NbSnO4 (P2/c)

This crystal was modelled from HfZrO4 (Pc; itself made from HfO2 by substitution) by replacing Hf by Nb, then replacing Zr by Sn.

Method
Structure relaxed by PBEsol in the program VASP. Relaxed separately: the machine-learned potential MACE-MPA-0.

Computing times, on virtual CPUs of a shared server
Method | k-points | One run
PBEsol (VASP) | 6×6×6 | 3.1 min on 6 CPUs
HSEsol (VASP) | 3×3×3 | 6 min on 16 CPUs
MACE-MPA-0 | n/a | 1.3 s on 1 CPU
One run is the wall time to compute the 12-atom cell from scratch, at fixed geometry with those k-points, plus any analysis of its bands, orbitals and charges, which differs between methods.

A machine-learned potential finds that this structure, once disturbed, distorts and gains at least 67 meV per atom. The density of states is a broadened average over interpolated bands, and can be 20% or more from the value at the Fermi level itself.

Structure
The crystal is monoclinic (P2/c). Its primitive cell in POSCAR format:
NbSnO4
1.0
4.9669 0 -0.0956
0 5.723 0
-0.0964 0 5.1953
O Sn Nb
8 2 2
Direct
0.0122 0.3878 0.3525
0.0122 0.6122 0.8525
0.5352 0.0968 0.5078
0.5352 0.9032 0.0078
0.4878 0.3877 0.0562
0.4878 0.6123 0.5562
0.9649 0.9032 0.4009
0.9649 0.0968 0.9009
0.25 0.6894 0.2044
0.25 0.3106 0.7044
0.75 0.1777 0.2043
0.75 0.8223 0.7043

Stability
At 0 K, MACE-MPA-0 finds it unstable, with imaginary vibration at the zone centre (down to 195i cm⁻¹).

Properties
Property | Method and value
Formation energy (eV/atom) | PBEsol gives −2.206, MACE-MPA-0 gives −2.206
Volume per atom (Å³) | PBEsol gives 12.30, MACE-MPA-0 gives 13.25
Bulk modulus (GPa) | MACE-MPA-0 gives 124
Density of states within 0.4 eV of E_F (states/eV per atom) | PBEsol gives 0.27

It has no band gap in PBEsol, and the states at the Fermi level are mainly Nb d, Sn s and O p.